Relaxed structures from a DFT study of interstitial W in CdS (F-43m)

They can include metastable forms and reference structures, such as a clean host or a free molecule. Learned potentials proposed many of the starting structures, and made any amorphous part.

A periodic cell (27 Cd, 27 S and 1 W atoms, charge +1, atomic moments summing to 2.4 μB), relaxed in r2SCAN:
55
Lattice="-8.8163 0 8.8163 0 8.8163 8.8163 -8.8163 8.8163 0" pbc="T T T"
Cd -2.957 0.044 2.936
Cd -5.857 3.089 2.917
Cd -8.81 11.755 2.95
S -7.377 7.429 4.21
S -10.331 10.328 4.421
S -4.473 4.695 4.467
W -5.319 6.793 5.208
Cd -5.838 0.057 5.847
Cd -2.922 3.098 5.842
Cd -8.807 8.9 5.845
Cd -11.729 5.905 5.85
Cd -6.851 5.355 6.654
S -10.187 7.33 7.296
S -4.303 7.356 7.285
S -7.283 10.318 7.269
S -13.191 10.387 7.276
S -10.207 13.303 7.28
S -7.979 3.785 7.97
Cd -14.64 5.952 8.733
Cd -11.644 8.925 8.667
Cd -8.741 11.822 8.731
Cd -17.627 8.818 8.815
Cd -5.854 8.871 8.761
Cd -2.97 11.757 8.809
Cd -11.673 14.683 8.801
Cd -14.636 11.61 8.951
Cd -9.045 5.908 9.06
S -13.104 7.424 10.115
S -7.292 7.336 10.197
S -10.202 10.349 10.205
S -13.206 13.246 10.229
S -7.295 13.302 10.211
S -4.452 10.316 10.309
S -10.318 16.197 10.284
S -10.45 4.355 10.444
S -16.184 10.195 10.373
Cd -14.529 8.843 11.639
Cd -8.665 8.928 11.649
Cd -8.868 14.66 11.639
Cd -5.84 5.907 11.726
Cd -11.741 6.061 11.748
Cd -11.681 11.819 11.674
S -10.12 7.433 13.11
S -13.159 10.351 13.151
S -7.276 10.385 13.208
S -16.134 13.246 13.169
S -10.235 13.23 13.223
S -13.209 16.175 13.216
Cd -11.683 8.818 14.531
Cd -8.731 5.957 14.628
Cd -14.639 11.822 14.623
Cd -8.991 11.557 14.651
S -13.185 13.242 16.13
S -16.128 16.234 16.129
S -10.411 10.161 16.199

A periodic cell (27 Cd, 27 S and 1 W atoms, charge +1, atomic moments summing to 1 μB), relaxed in r2SCAN:
55
Lattice="-8.8163 0 8.8163 0 8.8163 8.8163 -8.8163 8.8163 0" pbc="T T T"
Cd -5.862 5.862 0.004
Cd -0.091 2.937 2.877
S -4.518 4.381 4.287
S -7.365 7.368 4.384
S -10.466 10.287 4.438
W -3.732 2.303 5.094
Cd -2.973 8.801 5.848
Cd -5.929 11.726 5.841
Cd -5.963 5.903 5.869
Cd -8.891 8.762 5.859
Cd -11.1 12.683 6.502
S -13.19 10.285 7.177
S -7.402 4.358 7.258
S -10.371 7.276 7.266
S -4.408 7.274 7.312
S -7.432 10.261 7.293
S -9.681 13.84 7.954
Cd -5.944 2.937 8.73
Cd -8.902 5.812 8.732
Cd -5.977 8.733 8.707
Cd -3.006 11.705 8.745
Cd -8.833 0.027 8.808
Cd -11.766 8.766 8.753
Cd -2.992 6.069 9.021
Cd -8.674 11.697 8.961
S -10.376 4.36 10.232
S -7.429 7.264 10.207
S -4.483 10.189 10.161
S -10.336 10.264 10.213
S -13.246 13.163 10.192
S -13.246 7.372 10.273
S -16.181 10.32 10.271
S -7.258 13.241 10.377
S -10.248 16.282 10.414
Cd -5.985 5.756 11.651
Cd -11.755 5.913 11.673
Cd -8.919 8.736 11.665
Cd -14.72 8.838 11.731
Cd -3.096 8.772 11.735
Cd -5.948 11.586 11.683
Cd -11.798 11.724 11.712
Cd -8.823 14.677 11.767
S -13.325 16.015 13.128
S -10.315 7.279 13.235
S -7.464 10.192 13.158
S -13.248 10.269 13.208
S -16.263 13.167 13.208
S -10.325 13.182 13.163
Cd -5.895 8.772 14.547
Cd -8.893 11.703 14.629
Cd -11.831 14.613 14.624
Cd -8.603 6.079 14.653
S -10.317 10.24 16.137
S -13.292 13.182 16.129
S -16.031 16.288 16.216

A periodic cell (27 Cd, 27 S and 1 W atoms, charge +3, atomic moments summing to 2.6 μB), relaxed in r2SCAN:
55
Lattice="-8.8163 0 8.8163 0 8.8163 8.8163 -8.8163 8.8163 0" pbc="T T T"
Cd -5.852 3.047 2.936
Cd -8.765 5.919 2.946
Cd -11.617 8.827 2.94
S -4.372 4.432 4.415
S -7.317 7.371 4.4
S -10.243 10.317 4.413
Cd -5.862 5.921 5.848
Cd -8.777 8.826 5.855
Cd -11.713 11.793 5.88
Cd -14.662 8.829 5.983
W -10.262 4.425 7.341
S -7.602 4.43 7.322
S -10.263 7.09 7.338
S -4.364 7.349 7.322
S -7.334 10.313 7.329
S -10.262 13.242 7.341
S -13.183 10.319 7.351
Cd -5.859 8.828 8.706
Cd -8.779 0.054 8.818
Cd -5.883 2.964 8.799
Cd -14.653 5.918 8.838
Cd -11.743 8.829 8.82
Cd -8.802 11.797 8.793
Cd -11.714 14.713 8.798
Cd -8.548 6.16 9.052
Cd -3.182 11.522 9.064
S -10.28 4.43 9.997
S -13.195 7.371 10.28
S -16.142 10.32 10.271
S -10.27 10.317 10.262
S -13.177 13.216 10.254
S -7.33 13.247 10.272
S -10.234 16.165 10.264
S -7.168 7.492 10.44
S -4.526 10.132 10.431
Cd -8.798 2.963 11.711
Cd -11.755 5.921 11.74
Cd -8.905 8.83 11.745
Cd -14.668 8.863 11.745
Cd -14.672 14.573 11.748
Cd -11.729 11.775 11.769
S -7.177 10.133 13.076
S -13.358 16.309 13.06
S -10.281 7.345 13.24
S -13.189 10.317 13.223
S -16.162 13.21 13.24
S -10.245 13.245 13.49
Cd -8.541 11.524 14.424
Cd -11.982 14.961 14.438
Cd -11.737 8.87 14.68
Cd -14.644 11.771 14.686
Cd -17.617 14.707 14.703
S -10.26 10.581 16.161
S -12.927 13.243 16.174
S -16.151 16.161 16.182

A periodic cell (64 Cd, 64 S and 1 W atoms, charge +4, atomic moments summing to 1.7 μB), relaxed in r2SCAN:
129
Lattice="-11.755 0 11.755 0 11.755 11.755 -11.755 11.755 0" pbc="T T T"
Cd -0.23 0.237 0.225
Cd -5.653 5.648 0.223
Cd -8.826 8.831 0.36
Cd -2.937 0.004 2.936
Cd -5.879 2.943 2.935
Cd 0 2.939 2.938
Cd -2.941 5.873 2.937
Cd -8.81 5.875 2.997
Cd -11.768 8.824 2.999
Cd -5.871 8.806 3.001
Cd -8.824 11.762 3.001
S -4.405 4.4 4.408
S -7.349 7.346 4.423
S -10.285 10.28 4.42
S -13.228 13.228 4.407
Cd -5.635 0.249 5.638
Cd -0.236 5.638 5.646
Cd -8.81 3.008 5.865
Cd -11.748 5.889 5.883
Cd -5.876 5.876 5.877
Cd -14.636 8.824 5.868
Cd -8.819 8.816 5.9
Cd -3.002 8.806 5.87
Cd -5.887 11.743 5.884
Cd -11.76 11.754 5.874
Cd -8.825 14.627 5.87
Cd -14.692 14.696 5.883
S -10.288 7.342 7.346
S -13.213 10.28 7.348
S -7.346 10.282 7.346
S -10.285 13.204 7.348
S -7.348 4.419 7.35
S -4.421 7.346 7.351
S -16.156 13.23 7.391
S -13.227 16.156 7.39
Cd -8.818 0.382 8.817
Cd -11.769 3.008 8.819
Cd -5.866 3.009 8.815
Cd -14.637 5.875 8.819
Cd -8.817 5.9 8.817
Cd -2.998 5.876 8.815
Cd -17.28 8.826 8.812
Cd -11.735 8.815 8.816
Cd -5.9 8.816 8.819
Cd -0.362 8.831 8.825
Cd -8.817 11.729 8.816
Cd -14.632 11.758 8.813
Cd -3.004 11.763 8.82
Cd -11.763 14.624 8.812
Cd -5.873 14.628 8.821
Cd -8.82 17.275 8.817
S -10.285 4.417 10.284
S -13.213 7.344 10.284
S -7.345 7.342 10.289
S -16.114 10.33 10.34
S -10.287 10.281 10.288
S -4.419 10.281 10.285
S -13.226 13.219 10.307
S -7.348 13.204 10.284
S -19.05 13.28 10.341
S -10.334 16.105 10.336
S -16.158 16.165 10.308
S -13.271 19.056 10.338
Cd -8.816 8.815 11.734
Cd -11.747 11.741 11.75
Cd -8.822 3.008 11.77
Cd -11.757 5.875 11.756
Cd -5.885 5.889 11.751
Cd -14.633 8.804 11.765
Cd -3.001 8.825 11.769
Cd -17.599 11.79 11.789
Cd -5.874 11.754 11.758
Cd -8.809 14.624 11.764
Cd -14.692 14.694 11.762
Cd -11.784 17.6 11.784
S -13.228 4.4 13.226
S -10.285 7.344 13.212
S -16.162 7.376 13.229
S -13.226 10.295 13.228
S -7.348 10.28 13.212
S -22.003 13.228 13.231
S -16.15 13.236 13.24
S -10.303 13.219 13.228
S -4.406 13.228 13.226
S -19.085 16.165 13.232
S -13.234 16.152 13.236
S -7.386 16.157 13.226
S -16.162 19.086 13.231
S -13.227 22.009 13.227
S -19.05 10.334 13.277
S -10.335 19.055 13.272
Cd -8.823 5.875 14.638
Cd -11.764 8.804 14.635
Cd -5.87 8.825 14.637
Cd -8.81 11.758 14.634
Cd -14.694 11.757 14.694
Cd -17.628 14.695 14.696
Cd -11.76 14.695 14.692
Cd -14.695 17.626 14.694
S -10.338 10.331 16.115
S -13.239 13.237 16.149
S -19.057 19.058 16.121
S -13.232 7.376 16.16
S -16.162 10.297 16.162
S -19.086 13.222 16.163
S -7.385 13.23 16.156
S -22.004 16.155 16.161
S -16.155 16.153 16.154
S -10.304 16.165 16.158
S -13.228 19.086 16.161
S -16.158 22.009 16.158
Cd -8.815 8.826 17.288
Cd -11.79 11.792 17.596
Cd -14.697 14.695 17.626
Cd -17.607 17.601 17.604
S -13.276 10.335 19.048
S -10.339 13.28 19.047
S -16.165 13.222 19.082
S -19.058 16.109 19.055
S -13.231 16.165 19.081
S -16.12 19.056 19.053
S -21.905 19.241 19.249
S -19.241 21.915 19.244
W -20.578 20.585 20.584
S -19.242 19.238 21.907
S -21.916 21.925 21.916
S -13.233 13.23 21.999
S -16.162 16.157 22
Cd -14.697 14.696 23.506

A periodic cell (64 Cd, 64 S and 1 W atoms, charge +2, atomic moments summing to 1.7 μB), relaxed in r2SCAN:
129
Lattice="-11.755 0 11.755 0 11.755 11.755 -11.755 11.755 0" pbc="T T T"
Cd -0.005 2.935 2.94
Cd -2.967 5.847 2.914
Cd -5.912 8.785 2.888
Cd -8.845 11.73 2.914
Cd -14.681 11.765 2.952
S -4.437 4.402 4.427
S -7.401 7.295 4.368
S -10.287 10.258 4.43
S -13.216 13.231 4.419
Cd -5.873 5.933 5.818
Cd -8.758 8.826 5.824
Cd -2.98 8.77 5.841
Cd -5.919 11.717 5.843
Cd -2.941 2.934 5.875
Cd -0.017 5.859 5.861
Cd -11.758 11.756 5.876
Cd -8.834 14.677 5.861
S -7.52 4.346 7.285
S -10.343 7.171 7.294
S -13.205 10.257 7.347
S -16.192 13.24 7.347
S -10.289 13.203 7.344
S -13.243 16.155 7.343
S -4.465 7.329 7.372
S -7.357 10.23 7.375
W -9.51 5.179 8.127
Cd -2.939 5.871 8.81
Cd -0.028 8.784 8.791
Cd -5.639 9.052 8.811
Cd -14.72 11.73 8.789
Cd -8.819 11.756 8.814
Cd -11.772 14.677 8.799
Cd -5.909 14.667 8.792
Cd -8.848 17.601 8.785
Cd -11.812 8.828 8.879
Cd -17.63 14.638 8.872
Cd -8.027 6.662 9.612
S -10.353 4.346 10.117
S -13.267 7.295 10.235
S -16.196 10.254 10.241
S -19.157 13.183 10.235
S -10.258 10.231 10.277
S -13.249 13.194 10.253
S -7.346 13.193 10.286
S -10.308 16.138 10.268
S -16.217 16.184 10.273
S -13.255 19.096 10.283
S -4.243 10.443 10.354
S -6.683 8.005 10.952
Cd -14.747 8.785 11.723
Cd -17.668 11.706 11.722
Cd -11.791 11.717 11.714
Cd -14.732 14.655 11.711
Cd -8.841 14.666 11.724
Cd -11.782 17.608 11.723
Cd -5.917 17.604 11.716
Cd -8.847 20.533 11.715
Cd -11.818 5.934 11.764
Cd -5.847 11.796 11.786
Cd -20.52 14.639 11.762
Cd -14.647 20.599 11.788
Cd -8.824 9.053 11.997
Cd -17.391 17.621 11.997
S -13.209 4.402 13.199
S -16.195 7.3 13.195
S -10.263 7.33 13.17
S -13.255 10.236 13.178
S -19.149 10.254 13.193
S -22.043 13.241 13.199
S -16.21 13.191 13.178
S -10.31 13.177 13.177
S -13.268 16.132 13.173
S -7.369 16.13 13.198
S -19.116 16.185 13.172
S -10.318 19.078 13.197
S -4.375 13.258 13.258
S -13.184 22.07 13.26
S -7.279 10.444 13.392
S -15.995 19.163 13.392
Cd -14.742 11.707 14.648
Cd -11.829 14.618 14.598
Cd -8.863 17.587 14.627
Cd -8.823 5.872 14.695
Cd -11.794 8.771 14.656
Cd -17.677 14.655 14.656
Cd -5.89 14.707 14.674
Cd -17.6 20.598 14.74
Cd -11.737 20.561 14.678
Cd -8.878 11.824 14.767
Cd -14.619 17.564 14.768
S -13.252 7.31 16.138
S -16.211 10.236 16.135
S -10.314 10.232 16.118
S -19.135 13.195 16.139
S -13.272 13.174 16.117
S -16.215 16.133 16.119
S -10.349 16.099 16.064
S -22.046 16.155 16.146
S -19.105 19.097 16.134
S -7.324 13.231 16.175
S -13.213 19.122 16.175
S -16.129 22.07 16.203
Cd -8.962 14.556 17.494
Cd -11.888 17.49 17.501
Cd -8.843 8.785 17.605
Cd -11.832 11.656 17.558
Cd -14.792 14.618 17.558
Cd -17.665 17.608 17.606
Cd -14.71 20.56 17.65
Cd -17.643 23.489 17.649
S -10.352 13.123 19.039
S -13.326 16.099 19.04
S -13.271 10.231 19.076
S -16.212 13.177 19.078
S -19.12 16.138 19.08
S -22.064 19.081 19.08
S -16.191 19.079 19.07
S -19.126 22.011 19.07
Cd -11.896 14.556 20.428
Cd -8.864 11.69 20.525
Cd -14.622 11.824 20.511
Cd -14.761 17.589 20.526
Cd -17.673 20.533 20.542
S -16.19 16.13 22.019
S -19.135 19.068 22.009
S -22.074 22.012 22.018
S -13.215 13.231 22.065
Cd -14.715 14.708 23.499
Cd -23.494 23.49 23.501

A periodic cell (64 Cd and 64 S atoms), relaxed in r2SCAN:
128
Lattice="-11.755 0 11.755 0 11.755 11.755 -11.755 11.755 0" pbc="T T T"
Cd -8.816 5.878 2.948
Cd -5.885 8.81 2.937
Cd -5.869 2.955 2.957
Cd -11.738 8.826 2.957
Cd -14.659 11.789 2.973
S -4.4 4.424 4.426
S -7.348 7.345 4.42
S -10.267 10.293 4.427
S -13.192 13.254 4.44
Cd -8.818 2.954 5.892
Cd -11.74 5.877 5.892
Cd -5.877 5.89 5.897
Cd -14.675 8.826 5.894
Cd -8.803 8.819 5.898
Cd -2.945 8.819 5.88
Cd -17.623 11.773 5.893
Cd -11.732 11.764 5.901
Cd -5.874 11.75 5.881
Cd -14.686 14.717 5.9
S -7.348 4.42 7.361
S -10.271 7.345 7.361
S -4.407 7.356 7.362
S -13.206 10.293 7.365
S -7.334 10.285 7.363
S -16.155 13.241 7.365
S -10.262 13.232 7.37
S -13.215 16.183 7.369
Cd -8.817 0.011 8.815
Cd -11.741 2.954 8.815
Cd -5.877 2.959 8.828
Cd -14.684 5.878 8.816
Cd -8.788 5.907 8.845
Cd -2.938 5.898 8.835
Cd -11.735 8.819 8.829
Cd -5.854 8.84 8.842
Cd -14.687 11.762 8.827
Cd -8.795 11.757 8.837
Cd -11.751 14.698 8.825
Cd -8.818 17.631 8.814
S -10.272 4.42 10.285
S -13.213 7.345 10.285
S -7.325 7.366 10.307
S -16.163 10.285 10.284
S -10.269 10.286 10.298
S -4.382 10.307 10.305
S -19.103 13.234 10.285
S -13.218 13.228 10.298
S -7.328 13.226 10.304
S -16.162 16.176 10.297
S -10.281 16.165 10.297
S -13.22 19.116 10.303
Cd -14.696 8.81 11.748
Cd -17.64 11.755 11.747
Cd -14.676 2.955 11.764
Cd -8.804 2.96 11.756
Cd -11.736 5.891 11.756
Cd -8.79 8.84 11.779
Cd -23.493 11.774 11.764
Cd -11.751 11.751 11.758
Cd -5.85 11.774 11.782
Cd -14.699 14.698 11.757
Cd -8.812 14.693 11.763
Cd -11.756 17.636 11.762
Cd -5.878 17.63 11.754
Cd -17.609 17.659 11.778
Cd -14.673 20.597 11.782
Cd -8.82 20.572 11.753
S -13.206 4.424 13.233
S -16.163 7.344 13.225
S -10.27 7.357 13.226
S -19.103 10.284 13.224
S -13.226 10.278 13.218
S -7.327 10.307 13.25
S -22.022 13.241 13.233
S -16.169 13.221 13.218
S -10.282 13.219 13.228
S -4.384 13.24 13.248
S -19.09 16.177 13.226
S -13.226 16.162 13.228
S -7.343 16.163 13.234
S -16.137 19.118 13.25
S -10.284 19.103 13.233
S -13.205 22.062 13.248
Cd -14.688 5.888 14.7
Cd -8.796 5.898 14.694
Cd -11.752 8.819 14.688
Cd -14.706 11.744 14.681
Cd -20.561 11.763 14.7
Cd -8.81 11.772 14.711
Cd -23.488 14.717 14.701
Cd -17.63 14.698 14.688
Cd -11.762 14.686 14.691
Cd -14.674 17.637 14.712
Cd -17.605 20.597 14.713
S -13.219 7.357 16.169
S -16.169 10.278 16.162
S -10.283 10.287 16.159
S -19.088 13.228 16.169
S -13.237 13.21 16.151
S -7.339 13.237 16.179
S -22.018 16.183 16.172
S -16.159 16.163 16.16
S -10.29 16.157 16.164
S -19.084 19.117 16.167
S -13.208 19.107 16.179
S -16.138 22.062 16.182
Cd -11.752 5.887 17.636
Cd -8.813 8.825 17.631
Cd -11.763 11.752 17.624
Cd -20.561 14.698 17.636
Cd -14.696 14.687 17.625
Cd -17.624 17.636 17.631
S -13.228 10.286 19.104
S -16.159 13.219 19.105
S -10.291 13.223 19.097
S -19.09 16.165 19.106
S -13.223 16.157 19.098
S -22.037 19.111 19.105
S -16.154 19.103 19.103
S -19.099 22.049 19.103
Cd -11.756 8.825 20.574
Cd -14.676 11.773 20.577
Cd -17.624 14.693 20.575
Cd -17.634 20.572 20.568
S -13.209 13.238 22.048
S -16.153 16.163 22.044
S -19.102 19.1 22.04
S -22.039 22.049 22.043

A periodic cell (64 Cd, 64 S and 1 W atoms, charge +1, atomic moments summing to 2.4 μB), relaxed in r2SCAN:
129
Lattice="-11.755 0 11.755 0 11.755 11.755 -11.755 11.755 0" pbc="T T T"
Cd -0.016 0.022 0.007
Cd -8.832 11.76 2.933
Cd -0.1 2.911 2.977
Cd -8.822 5.884 2.951
S -4.628 4.478 4.181
S -7.353 7.371 4.401
S -10.32 10.311 4.411
S -13.422 13.182 4.462
W -3.71 2.506 5.08
Cd -5.947 5.93 5.925
Cd -8.862 8.818 5.858
Cd -11.815 11.721 5.903
Cd -5.892 11.74 5.867
Cd -8.832 14.682 5.878
Cd -13.972 15.76 6.543
S -16.086 13.2 7.129
S -7.359 4.363 7.3
S -10.298 7.301 7.311
S -13.249 10.193 7.311
S -7.365 10.259 7.326
S -10.331 13.215 7.335
S -4.372 7.303 7.354
S -12.534 16.853 8.031
Cd -5.83 2.913 8.702
Cd -14.655 11.729 8.738
Cd -8.807 0.021 8.798
Cd -8.845 5.827 8.786
Cd -11.767 8.749 8.797
Cd -17.61 8.814 8.802
Cd -5.909 8.78 8.786
Cd -8.849 11.717 8.784
Cd -2.961 11.731 8.797
Cd -5.904 14.672 8.796
Cd -11.559 14.668 9.007
Cd -14.692 17.869 9.081
S -7.372 7.296 10.245
S -4.433 10.246 10.249
S -16.145 10.32 10.241
S -13.23 13.216 10.236
S -7.375 13.184 10.248
S -19.056 13.251 10.232
S -16.141 16.131 10.212
S -10.31 4.359 10.255
S -13.252 7.301 10.268
S -10.316 10.244 10.251
S -10.144 16.209 10.422
S -13.157 19.285 10.468
Cd -8.84 2.889 11.72
Cd -11.777 5.828 11.72
Cd -5.918 5.795 11.695
Cd -17.61 5.884 11.75
Cd -14.703 8.825 11.701
Cd -8.852 8.761 11.714
Cd -11.783 11.718 11.719
Cd -5.931 11.687 11.692
Cd -17.629 11.763 11.728
Cd -14.691 14.681 11.734
Cd -2.978 14.662 11.717
Cd -20.559 8.839 11.761
Cd -8.765 14.624 11.803
Cd -11.721 17.657 11.788
Cd -3.013 8.893 11.854
S -13.262 4.362 13.207
S -10.32 7.297 13.196
S -16.154 7.372 13.212
S -7.385 10.228 13.183
S -19.09 10.318 13.224
S -13.239 10.261 13.206
S -16.157 13.216 13.204
S -10.319 13.185 13.194
S -4.45 13.156 13.159
S -19.126 16.111 13.197
S -13.223 16.15 13.188
S -7.368 16.193 13.197
S -16.203 19.023 13.169
S -22.082 13.249 13.26
S -10.258 19.138 13.252
S -13.223 22.068 13.257
Cd -6.028 14.574 14.542
Cd -14.633 5.93 14.623
Cd -5.951 8.698 14.62
Cd -8.876 11.686 14.637
Cd -8.872 5.796 14.65
Cd -17.631 8.837 14.684
Cd -11.779 8.781 14.66
Cd -14.701 11.742 14.677
Cd -3.045 11.667 14.667
Cd -17.647 14.663 14.676
Cd -11.774 14.672 14.663
Cd -14.719 17.592 14.658
Cd -11.768 20.564 14.704
S -10.317 10.245 16.139
S -13.233 13.205 16.143
S -7.409 13.155 16.118
S -16.186 16.136 16.139
S -10.3 16.14 16.128
S -19.156 19.024 16.124
S -13.241 19.058 16.122
S -16.227 21.903 16.097
S -13.208 7.303 16.201
S -16.154 10.274 16.168
S -19.12 13.216 16.166
S -22.11 16.134 16.185
Cd -5.891 11.677 17.526
Cd -14.687 8.816 17.636
Cd -8.706 8.901 17.562
Cd -11.771 11.731 17.608
Cd -14.718 14.666 17.606
Cd -8.852 14.661 17.587
Cd -17.664 17.594 17.607
Cd -11.781 17.597 17.602
Cd -23.224 17.883 17.637
Cd -14.728 20.494 17.591
S -13.219 10.267 19.105
S -16.181 13.204 19.09
S -10.301 13.199 19.074
S -13.25 16.133 19.074
S -19.134 16.151 19.103
S -16.198 19.06 19.082
S -19.056 22.077 19.102
S -21.845 19.295 19.177
Cd -11.788 14.66 20.535
Cd -14.72 17.598 20.543
Cd -20.526 17.659 20.61
Cd -23.475 20.625 20.608
S -13.249 13.199 22.022
S -16.193 16.14 22.024
S -19.06 19.142 22.067
S -22.006 22.102 22.072

A periodic cell (64 Cd, 64 S and 1 W atoms, charge +3, atomic moments summing to 2.4 μB), relaxed in r2SCAN:
129
Lattice="-11.755 0 11.755 0 11.755 11.755 -11.755 11.755 0" pbc="T T T"
Cd -2.954 2.956 0.001
Cd -5.74 5.801 0.141
Cd -0.216 0.234 0.216
Cd -8.836 8.868 0.327
Cd -5.876 2.956 2.924
Cd -2.935 5.873 2.943
Cd -0.001 2.961 2.961
Cd -8.807 5.863 2.996
Cd -11.759 8.817 2.995
Cd -5.862 8.826 3.001
Cd -8.818 11.782 3.006
S -4.41 4.409 4.413
S -7.35 7.356 4.42
S -10.283 10.288 4.42
S -13.227 13.223 4.407
Cd -5.66 0.237 5.658
Cd -0.114 5.829 5.763
Cd -8.82 2.992 5.886
Cd -2.917 2.962 5.88
Cd -11.75 5.89 5.884
Cd -5.879 5.888 5.88
Cd -14.641 8.817 5.877
Cd -8.816 8.824 5.897
Cd -3 8.827 5.862
Cd -11.751 11.764 5.882
Cd -5.893 11.77 5.894
Cd -8.826 14.672 5.876
S -10.288 7.352 7.345
S -7.347 10.291 7.348
S -7.353 4.427 7.352
S -4.419 7.356 7.35
S -13.213 10.288 7.35
S -16.149 13.247 7.385
S -10.281 13.223 7.352
S -13.207 16.19 7.365
Cd -8.819 0.196 8.815
Cd -11.749 2.992 8.813
Cd -5.886 2.992 8.818
Cd -14.64 5.865 8.825
Cd -8.816 5.91 8.816
Cd -2.994 5.863 8.807
Cd -11.736 8.823 8.816
Cd -5.896 8.823 8.816
Cd -17.32 8.867 8.797
Cd -0.323 8.852 8.818
Cd -8.816 11.746 8.817
Cd -14.628 11.78 8.816
Cd -3.005 11.781 8.816
Cd -11.757 14.671 8.808
Cd -5.878 14.673 8.826
Cd -8.829 17.407 8.804
S -10.281 4.427 10.28
S -13.213 7.356 10.282
S -7.345 7.353 10.288
S -16.105 10.347 10.334
S -10.285 10.291 10.286
S -4.42 10.289 10.283
S -19.084 13.246 10.303
S -13.217 13.248 10.3
S -7.35 13.223 10.282
S -10.317 16.148 10.316
S -16.17 16.16 10.301
S -13.279 19.059 10.318
Cd -8.816 2.991 11.747
Cd -5.884 5.89 11.748
Cd -8.816 8.823 11.736
Cd -11.739 11.769 11.739
Cd -11.754 5.888 11.754
Cd -14.635 8.826 11.768
Cd -2.993 8.818 11.756
Cd -17.616 11.797 11.771
Cd -5.881 11.764 11.752
Cd -14.694 14.704 11.766
Cd -8.806 14.672 11.755
Cd -11.777 17.626 11.774
S -13.221 4.409 13.223
S -16.141 7.399 13.248
S -10.283 7.356 13.213
S -13.222 10.33 13.216
S -7.349 10.289 13.213
S -22.004 13.247 13.24
S -16.156 13.243 13.232
S -4.404 13.222 13.229
S -10.299 13.25 13.215
S -19.086 16.159 13.217
S -13.23 16.163 13.23
S -7.365 16.181 13.218
S -16.16 19.087 13.226
S -13.225 22.002 13.226
S -19.05 10.35 13.288
S -10.319 19.059 13.278
Cd -8.827 5.861 14.636
Cd -11.774 8.827 14.63
Cd -5.875 8.818 14.637
Cd -8.817 11.781 14.626
Cd -14.695 11.776 14.693
Cd -17.622 14.704 14.693
Cd -11.766 14.704 14.692
Cd -14.695 17.624 14.693
Cd -14.693 23.498 14.695
S -13.239 7.399 16.149
S -10.344 10.353 16.094
S -19.068 19.057 16.104
S -16.169 10.331 16.169
S -19.088 13.25 16.172
S -13.234 13.245 16.154
S -7.387 13.245 16.151
S -22.024 16.19 16.18
S -16.158 16.163 16.157
S -10.303 16.16 16.17
S -13.229 19.086 16.162
S -16.162 22.002 16.163
Cd -8.817 8.851 17.298
Cd -11.775 11.798 17.612
Cd -14.695 14.704 17.622
Cd -17.614 17.626 17.61
S -13.289 10.352 19.047
S -10.307 13.247 19.082
S -16.172 13.25 19.089
S -19.073 16.148 19.072
S -13.22 16.161 19.086
S -16.115 19.061 19.072
S -21.982 19.254 19.153
S -19.213 21.868 19.175
W -20.522 20.504 20.627
S -21.963 21.873 21.944
S -13.237 13.245 22.002
S -16.172 16.183 22.024
S -19.13 19.192 22.022
